Relaxed structures: Pd2BiTe3

In Pd2BiTe3, one Te atom in 18 was replaced by P, Se or I. All runs used one cell of 36 atoms, in which the atoms and the lattice relaxed.

Pd2BiTe3 (P-3m1), relaxed in HSEsol:
{"group": "P-3m1", "cell": {"a": 8.076, "c": 5.17}, "sites": [["Bi", "2d", "1/3", "2/3", 0.3031], ["Pd", "1a", 0, 0, 0], ["Pd", "3e", 0, 0.5, 0], ["Te", "6i", 0.1719, 0.3439, 0.7478]]}

P substituting for Te in Pd2BiTe3 (P-3m1), 1 in 18, relaxed in r2SCAN:
36
Lattice="4.0076 -7.0236 -5.3066 -8.1111 -0.0148 -5.3628 4.0453 7.0595 -5.3261" pbc="T T T"
Te -2.136 -1.192 -12.005
Te 2.06 -1.19 -11.995
Te -0.012 2.477 -12.028
Pd 1.948 -3.501 -10.654
Pd -0.037 0.025 -10.664
Pd 4.054 0.007 -10.668
Pd -2.041 3.619 -10.718
Pd -2.146 -3.474 -10.63
Te -4.07 4.629 -9.365
Te -2.058 -5.812 -9.347
Te -0.092 -2.416 -9.295
Te -2.141 1.246 -9.349
Te 2.078 1.226 -9.329
Te 6.018 1.223 -9.342
Bi -0.032 4.712 -9.087
Bi 3.991 -2.336 -9.04
Bi -4.291 -2.217 -8.857
Bi 4.095 2.371 -6.965
Bi 0.023 -4.679 -6.943
Bi -4.112 2.302 -6.944
Te 4.04 -4.617 -6.689
Te -2.153 -1.224 -6.7
Te 2.065 -1.197 -6.674
Te -0.026 2.414 -6.68
Te 2.03 5.815 -6.706
P -5.945 -1.283 -6.426
Pd -7.964 -0.104 -5.469
Pd -4.166 -0.058 -5.386
Pd -2.019 -3.52 -5.349
Pd 2.027 -3.514 -5.325
Pd -0.038 0.012 -5.339
Pd 4.015 0.031 -5.311
Pd 2.026 3.513 -5.347
Te -0.003 -2.404 -3.977
Te -2.147 1.207 -4.038
Te 2.065 1.23 -3.953

P substituting for Te in Pd2BiTe3 (P-3m1), 1 in 18, relaxed in PBEsol:
36
Lattice="3.9755 -6.9647 -5.1878 -8.0284 -0.014 -5.2303 4.0059 6.9898 -5.1982" pbc="T T T"
Te -2.09 -1.171 -11.752
Te -0.004 2.416 -11.75
Te 2.022 -1.168 -11.738
Pd -2.016 3.581 -10.459
Pd 1.933 -3.477 -10.411
Pd -2.136 -3.434 -10.369
Pd -0.033 0.023 -10.408
Pd 4.023 -0.002 -10.418
Te -2.036 -5.767 -9.087
Te -0.083 -2.363 -9.061
Te -2.096 1.224 -9.094
Te 2.049 1.195 -9.076
Te 6.003 1.18 -9.104
Te -4.024 4.598 -9.1
Bi 3.965 -2.329 -8.855
Bi -0.01 4.66 -8.867
Bi -4.223 -2.207 -8.698
Bi 0.019 -4.651 -6.766
Bi 4.056 2.343 -6.787
Bi -4.086 2.303 -6.75
Te 4.003 -4.616 -6.562
Te -2.097 -1.196 -6.559
Te 2.027 -1.182 -6.551
Te -0.025 2.369 -6.556
Te 2.028 5.766 -6.571
P -5.916 -1.253 -6.29
Pd -7.889 -0.097 -5.323
Pd -4.124 -0.056 -5.258
Pd -1.987 -3.488 -5.213
Pd 2.018 -3.49 -5.205
Pd -0.032 0.004 -5.219
Pd 3.977 0.026 -5.194
Pd 2.011 3.468 -5.223
Te 0.014 -2.362 -3.855
Te -2.108 1.175 -3.922
Te 2.017 1.19 -3.845

P substituting for Te in Pd2BiTe3 (P-3m1), 1 in 18, relaxed in HSEsol:
36
Lattice="3.9536 -6.9533 -5.1675 -8.0013 -0.0276 -5.2047 4.0061 6.9893 -5.1756" pbc="T T T"
Te -2.09 -1.186 -11.68
Te 2.036 -1.181 -11.669
Te 0.007 2.43 -11.693
Pd 1.928 -3.471 -10.365
Pd -0.025 0.014 -10.367
Pd 4.015 0.001 -10.378
Pd -2.002 3.556 -10.409
Pd -2.121 -3.442 -10.324
Te -2.035 -5.762 -9.076
Te -2.102 1.214 -9.077
Te 2.056 1.202 -9.063
Te 5.967 1.206 -9.089
Te -4 4.577 -9.088
Te -0.085 -2.389 -9.028
Bi 3.948 -2.314 -8.803
Bi -0.022 4.662 -8.839
Bi -4.226 -2.207 -8.616
Bi 4.05 2.346 -6.771
Bi 0.025 -4.645 -6.747
Bi -4.053 2.276 -6.74
Te 3.991 -4.582 -6.517
Te -2.112 -1.216 -6.512
Te 2.033 -1.185 -6.503
Te -0.018 2.377 -6.504
Te 2.03 5.758 -6.523
P -5.877 -1.277 -6.233
Pd -7.872 -0.104 -5.29
Pd -1.987 -3.493 -5.195
Pd 2.006 -3.479 -5.181
Pd -4.1 -0.055 -5.224
Pd -0.03 0.007 -5.192
Pd 3.965 0.027 -5.172
Pd 2.011 3.474 -5.2
Te 0.004 -2.372 -3.858
Te -2.103 1.188 -3.921
Te 2.036 1.209 -3.84

P substituting for Te in Pd2BiTe3 (P-3m1), 1 in 18, relaxed in HSE06:
36
Lattice="3.9881 -7.0217 -5.2472 -8.0828 -0.0367 -5.2824 4.0563 7.0666 -5.2554" pbc="T T T"
Te 0.014 2.471 -11.874
Te -2.109 -1.218 -11.845
Te 2.081 -1.2 -11.829
Pd -2.02 3.579 -10.567
Pd -2.128 -3.491 -10.497
Pd 1.952 -3.507 -10.522
Pd -0.013 0.005 -10.529
Pd 4.069 0.006 -10.541
Te 6.026 1.242 -9.254
Te -2.059 -5.81 -9.23
Te -0.089 -2.445 -9.173
Te -2.13 1.219 -9.239
Te 2.091 1.211 -9.23
Te -4.037 4.602 -9.239
Bi -0.026 4.705 -8.979
Bi 3.996 -2.338 -8.922
Bi -4.414 -2.16 -8.601
Bi 0.04 -4.675 -6.868
Bi -4.065 2.282 -6.877
Bi 4.098 2.357 -6.884
Te 4.036 -4.598 -6.61
Te -2.16 -1.247 -6.602
Te 2.062 -1.192 -6.594
Te -0.015 2.41 -6.583
Te 2.058 5.824 -6.606
P -5.919 -1.313 -6.287
Pd -7.95 -0.112 -5.379
Pd -2.014 -3.54 -5.286
Pd 2.036 -3.499 -5.261
Pd -4.141 -0.057 -5.299
Pd -0.028 0.008 -5.272
Pd 2.04 3.517 -5.287
Pd 4.012 0.013 -5.245
Te -2.128 1.204 -3.998
Te -0.001 -2.41 -3.949
Te 2.087 1.239 -3.916

Se substituting for Te in Pd2BiTe3 (P-3m1), 1 in 18, relaxed in r2SCAN:
36
Lattice="4.0569 -7.0521 -5.3047 -8.1482 -0.002 -5.3293 4.0668 7.0653 -5.3149" pbc="T T T"
Te -2.135 -1.214 -11.958
Te 2.09 -1.207 -11.957
Te 0.005 2.442 -11.98
Pd -2.025 3.582 -10.669
Pd -2.084 -3.51 -10.607
Pd 1.997 -3.521 -10.63
Pd -0.022 0.015 -10.628
Pd 4.069 0.003 -10.628
Te -1.996 -5.844 -9.308
Te -0.04 -2.415 -9.287
Te 2.102 1.226 -9.29
Te 6.042 1.219 -9.297
Te -2.135 1.282 -9.33
Te -4.068 4.638 -9.324
Bi 4.046 -2.354 -9.015
Bi -0.006 4.712 -9.007
Bi -4.173 -2.288 -8.936
Bi 0.001 -4.718 -6.933
Bi -4.092 2.353 -6.94
Bi 4.087 2.367 -6.949
Te -2.112 -1.222 -6.667
Te -0.007 2.449 -6.661
Te 1.986 5.837 -6.656
Te 4.065 -4.63 -6.637
Se -5.954 -1.267 -6.61
Te 2.09 -1.216 -6.641
Pd -8.109 -0.025 -5.357
Pd -4.111 -0.029 -5.354
Pd -2.032 -3.527 -5.318
Pd 2.028 -3.529 -5.302
Pd -0.016 0.004 -5.319
Pd 4.049 0.016 -5.302
Pd 2.037 3.526 -5.318
Te -0.004 -2.436 -3.96
Te -2.161 1.198 -4.026
Te 2.08 1.223 -3.966

Se substituting for Te in Pd2BiTe3 (P-3m1), 1 in 18, relaxed in PBEsol:
36
Lattice="4.0119 -6.9862 -5.183 -8.0623 -0.0098 -5.2 4.0334 7.0038 -5.1901" pbc="T T T"
Te -2.079 -1.188 -11.709
Te 2.05 -1.182 -11.699
Te 0.012 2.395 -11.723
Pd -2.07 -3.474 -10.355
Pd 1.978 -3.491 -10.378
Pd -0.016 0.017 -10.377
Pd 4.036 0.002 -10.38
Pd -2.001 3.552 -10.417
Te -2.001 -5.797 -9.055
Te 6.024 1.189 -9.064
Te -2.082 1.255 -9.084
Te -4.022 4.61 -9.065
Te -0.04 -2.365 -9.041
Te 2.065 1.202 -9.046
Bi -4.128 -2.274 -8.761
Bi 4.008 -2.335 -8.827
Bi 0.006 4.67 -8.82
Bi 4.054 2.344 -6.761
Bi 0.003 -4.678 -6.749
Bi -4.054 2.331 -6.742
Te 4.024 -4.616 -6.52
Se -5.945 -1.231 -6.452
Te -2.068 -1.199 -6.534
Te 2.051 -1.193 -6.518
Te -0.005 2.391 -6.528
Te 1.998 5.787 -6.528
Pd -2.008 -3.495 -5.191
Pd 2.011 -3.5 -5.185
Pd -8.011 -0.041 -5.235
Pd -4.076 -0.032 -5.225
Pd -0.014 0 -5.194
Pd 4.013 0.02 -5.184
Pd 2.024 3.484 -5.192
Te -2.116 1.169 -3.902
Te 0.003 -2.384 -3.842
Te 2.039 1.192 -3.844

Se substituting for Te in Pd2BiTe3 (P-3m1), 1 in 18, relaxed in HSEsol:
36
Lattice="4.0052 -6.9809 -5.1544 -8.0508 -0.0108 -5.1715 4.0261 6.9955 -5.158" pbc="T T T"
Te -2.098 -1.206 -11.615
Te 2.062 -1.199 -11.614
Te 0.019 2.393 -11.638
Pd -1.988 3.539 -10.365
Pd -2.062 -3.48 -10.295
Pd 1.971 -3.491 -10.321
Pd -0.02 0.008 -10.317
Pd 4.021 -0.001 -10.316
Te -2.102 1.267 -9.051
Te -1.982 -5.799 -9.038
Te -0.043 -2.383 -9.01
Te 2.067 1.204 -9.016
Te 5.969 1.212 -9.012
Te -4.008 4.597 -9.048
Bi 3.991 -2.33 -8.762
Bi 0 4.662 -8.75
Bi -4.148 -2.256 -8.673
Bi 0.007 -4.683 -6.724
Bi -4.037 2.324 -6.727
Bi 4.052 2.341 -6.743
Te -2.068 -1.21 -6.478
Te 2.061 -1.201 -6.456
Te -0.003 2.417 -6.473
Te 1.98 5.781 -6.458
Te 4.014 -4.598 -6.447
Se -5.874 -1.266 -6.437
Pd -2.006 -3.498 -5.163
Pd -8.013 -0.032 -5.199
Pd -4.057 -0.036 -5.205
Pd -0.014 0.003 -5.164
Pd 2.018 3.489 -5.16
Pd 2.001 -3.492 -5.147
Pd 4.002 0.02 -5.148
Te -2.13 1.175 -3.903
Te -0.006 -2.403 -3.836
Te 2.045 1.205 -3.843

Se substituting for Te in Pd2BiTe3 (P-3m1), 1 in 18, relaxed in HSE06:
36
Lattice="4.0853 -7.0696 -5.2346 -8.1565 0.0144 -5.2435 4.0565 7.0486 -5.2289" pbc="T T T"
Te -2.146 -1.231 -11.757
Te 2.114 -1.238 -11.784
Te 0.019 2.407 -11.787
Pd -2.056 -3.537 -10.464
Pd 2.017 -3.54 -10.478
Pd -0.015 -0.011 -10.474
Pd 4.061 -0.012 -10.455
Pd -2.009 3.566 -10.524
Te -1.967 -5.883 -9.23
Te -0.023 -2.437 -9.172
Te 2.091 1.202 -9.166
Te -2.15 1.29 -9.185
Te -4.055 4.656 -9.219
Te 5.976 1.239 -9.107
Bi 4.055 -2.359 -8.868
Bi -0.014 4.687 -8.854
Bi -4.197 -2.267 -8.756
Bi -4.076 2.341 -6.858
Bi 4.088 2.349 -6.858
Bi 0.028 -4.723 -6.829
Se -5.862 -1.311 -6.574
Te -2.078 -1.227 -6.559
Te 4.067 -4.656 -6.5
Te 2.099 -1.224 -6.532
Te -0.01 2.47 -6.548
Te 1.971 5.852 -6.5
Pd -4.087 -0.039 -5.303
Pd -2.018 -3.534 -5.241
Pd 2.031 -3.527 -5.208
Pd -8.153 0.015 -5.242
Pd -0.012 0.006 -5.232
Pd 4.051 -0.001 -5.215
Pd 2.025 3.535 -5.22
Te -2.169 1.196 -3.974
Te -0.003 -2.445 -3.905
Te 2.086 1.223 -3.918

I substituting for Te in Pd2BiTe3 (P-3m1), 1 in 18, relaxed in r2SCAN:
36
Lattice="4.1092 -7.094 -5.3554 -8.1865 -0.0024 -5.3267 4.1064 7.0844 -5.3442" pbc="T T T"
Pd -0.022 0.029 -15.948
Te -2.104 -1.248 -12.002
Te 2.148 -1.23 -12.019
Te 0.01 2.411 -12.002
Pd -1.987 -3.573 -10.692
Pd 0.01 -0.015 -10.678
Pd 4.102 0.002 -10.68
Pd -2.028 3.51 -10.661
Pd 2.05 3.526 -10.688
Te 0.042 -2.443 -9.362
Te -1.912 -5.866 -9.312
Te -2.123 1.224 -9.347
Te 2.136 1.213 -9.345
Te 6.066 1.228 -9.335
Te -4.089 4.614 -9.315
Bi -3.997 -2.408 -9.149
Bi 4.111 -2.382 -9.077
Bi 0.031 4.708 -8.998
Bi -0.02 -4.744 -6.966
Bi -4.046 2.4 -6.991
Bi 4.095 2.352 -6.978
Te 4.107 -4.643 -6.655
I -6.075 -1.209 -6.749
Te -2.097 -1.226 -6.678
Te 2.12 -1.234 -6.665
Te 0.019 2.483 -6.701
Te 1.963 5.882 -6.657
Pd 4.103 -0.016 -5.352
Pd 2.051 -3.545 -5.334
Pd -4.054 0.007 -5.327
Pd 0.013 -0.008 -5.344
Pd -2.032 3.546 -5.346
Pd 2.05 3.558 -5.35
Te 2.116 1.242 -4.06
Te -0.02 -2.494 -4.021
Te -2.107 1.217 -4.031

I substituting for Te in Pd2BiTe3 (P-3m1), 1 in 18, relaxed in PBEsol:
36
Lattice="4.0591 -7.0208 -5.2133 -8.1059 -0.0057 -5.1957 4.0645 7.0188 -5.2061" pbc="T T T"
Pd -0.013 0.015 -15.567
Te -2.063 -1.222 -11.726
Te 2.092 -1.203 -11.731
Te 0.006 2.366 -11.74
Pd -1.98 -3.54 -10.415
Pd 0.006 -0.011 -10.405
Pd 4.054 0.006 -10.402
Pd -2.01 3.488 -10.399
Pd 2.02 3.499 -10.423
Te -1.95 -5.829 -9.052
Te 0.025 -2.395 -9.081
Te -2.075 1.199 -9.087
Te 2.077 1.196 -9.078
Te 6.025 1.204 -9.069
Te -4.048 4.609 -9.058
Bi -3.985 -2.38 -8.907
Bi 4.062 -2.345 -8.853
Bi 0.018 4.671 -8.82
Bi -0.008 -4.691 -6.765
Bi 4.058 2.332 -6.764
Bi -4.01 2.353 -6.776
I -6.037 -1.191 -6.606
Te 4.057 -4.621 -6.516
Te -2.055 -1.197 -6.547
Te 2.078 -1.202 -6.526
Te 0.015 2.416 -6.542
Te 1.97 5.837 -6.519
Pd 2.022 -3.506 -5.197
Pd -4.026 0.001 -5.196
Pd 0.008 -0.001 -5.201
Pd 4.059 -0.01 -5.207
Pd -2.013 3.509 -5.197
Pd 2.032 3.528 -5.21
Te -0.035 -2.428 -3.897
Te -2.073 1.193 -3.884
Te 2.078 1.231 -3.914

I substituting for Te in Pd2BiTe3 (P-3m1), 1 in 18, relaxed in HSEsol:
36
Lattice="4.0649 -7.0082 -5.1889 -8.1065 0.0005 -5.1713 4.0602 7.0012 -5.183" pbc="T T T"
Pd -0.017 0.027 -15.478
Te 2.11 -1.207 -11.659
Te 0.006 2.373 -11.652
Te -2.083 -1.221 -11.648
Pd -1.973 -3.525 -10.371
Pd 0.003 -0.01 -10.355
Pd -2.007 3.483 -10.353
Pd 2.02 3.487 -10.368
Pd 4.05 0.002 -10.349
Te 0.031 -2.398 -9.071
Te -2.099 1.217 -9.063
Te 2.096 1.196 -9.055
Te -1.908 -5.8 -9.029
Te 5.999 1.211 -9.037
Te -4.051 4.574 -9.037
Bi -3.976 -2.373 -8.875
Bi 4.06 -2.355 -8.803
Bi 0.03 4.65 -8.736
Bi 4.057 2.329 -6.761
Bi -4.01 2.378 -6.773
Bi -0.018 -4.687 -6.742
I -6.008 -1.196 -6.564
Te 4.062 -4.596 -6.453
Te -2.061 -1.199 -6.487
Te 2.084 -1.208 -6.466
Te 0.014 2.454 -6.505
Te 1.948 5.819 -6.46
Pd 2.025 -3.502 -5.17
Pd -4.022 0.002 -5.183
Pd 0.007 -0.006 -5.179
Pd 4.055 -0.01 -5.185
Pd -2.019 3.506 -5.182
Pd 2.027 3.518 -5.187
Te -0.026 -2.463 -3.888
Te -2.089 1.193 -3.908
Te 2.078 1.224 -3.927

I substituting for Te in Pd2BiTe3 (P-3m1), 1 in 18, relaxed in HSE06:
36
Lattice="4.1082 -7.0883 -5.2776 -8.1848 0.0004 -5.2532 4.1052 7.0838 -5.2737" pbc="T T T"
Pd -0.01 0.045 -15.725
Te -2.118 -1.244 -11.821
Te 2.156 -1.226 -11.845
Te 0.006 2.406 -11.821
Pd -1.98 -3.563 -10.547
Pd 0.005 -0.011 -10.529
Pd 4.097 0.006 -10.525
Pd -2.023 3.52 -10.522
Pd 2.042 3.525 -10.536
Te 0.042 -2.426 -9.25
Te -1.887 -5.85 -9.194
Te -2.14 1.247 -9.225
Te 2.137 1.218 -9.224
Te 6.056 1.235 -9.21
Te -4.084 4.606 -9.201
Bi -4 -2.405 -9.025
Bi 4.11 -2.386 -8.943
Bi 0.039 4.704 -8.827
Bi -0.029 -4.748 -6.864
Bi -4.037 2.428 -6.924
Bi 4.094 2.353 -6.913
I -6.047 -1.219 -6.651
Te -2.082 -1.222 -6.567
Te 0.02 2.519 -6.617
Te 1.957 5.883 -6.552
Te 4.109 -4.629 -6.542
Te 2.109 -1.23 -6.546
Pd 2.049 -3.544 -5.252
Pd -4.051 0.006 -5.271
Pd 0.009 -0.012 -5.265
Pd 4.092 -0.013 -5.274
Pd -2.035 3.552 -5.28
Pd 2.05 3.559 -5.281
Te -0.026 -2.53 -3.953
Te -2.111 1.215 -4.007
Te 2.099 1.241 -4.024
